Monoclinic GaSbSe3 from first principles

This crystal was built from BiSbSe3 (Cc; itself made from Sb2Te3 by substitution) by replacing Bi by Ga.

VASP relaxed the cell in PBE, with PBE PAW potentials (Ga_d, Se, Sb), a 450 eV cutoff, Gaussian smearing of 0.02 eV. That geometry also served for the hybrid HSE06@PBE (GPAW) and GLLB-SC (GPAW). A copy was also relaxed with the machine-learned potential MACE-MPA-0.

Computing times, on virtual CPUs of a shared server
Method | k-points | One run
PBE (VASP) | 4×4×4 | not given
GLLB-SC (GPAW) | 4×4×4 | 2 min on 2 CPUs
HSE06@PBE (GPAW) | 2×2×2 | 75 s on 2 CPUs
MACE-MPA-0 | n/a | under 1 s on 1 CPU
One run is the wall time to compute the 10-atom cell from scratch, at fixed geometry with those k-points, plus any analysis of its bands, orbitals and charges, which differs between methods.

An atom moved by 0.8 Å as the cell relaxed, so its bonds may not be those that it was built with.

The crystal is monoclinic, Cc (No. 9), with a = 11.191 Å, b = 7.543 Å, c = 7.295 Å, β = 107.6°. Its sites are Se 4a (0.3187, 0.539, 0.099), 4a (0.1692, 0.089, 0.886), 4a (0.4944, 0.084, 0.689); Sb 4a (0.3301, 0.129, 0.273); Ga 4a (0.1876, 0.594, 0.303). Ga has 4 Se at 2.42 to 2.49 Å; Sb has 6 Se at 2.65 to 3.49 Å.

At 0 K, MACE-MPA-0 finds a vibration that is very soft or unstable.

Band gap (eV): PBE gives 1.11, HSE06@PBE gives 1.67, GLLB-SC gives 2.09
Formation energy (eV/atom): PBE gives −0.372, MACE-MPA-0 gives −0.384
Volume per atom (Å³): PBE gives 29.34, MACE-MPA-0 gives 29.99
Bulk modulus (GPa): MACE-MPA-0 gives 18
Harmonic-mean electron mass (m_e): PBE gives 0.580, GLLB-SC gives 0.591
Harmonic-mean hole mass (m_e): PBE gives 1.19

In PBE the gap is direct; the valence edge is mainly Se p; the conduction edge is mainly Sb p and Se p.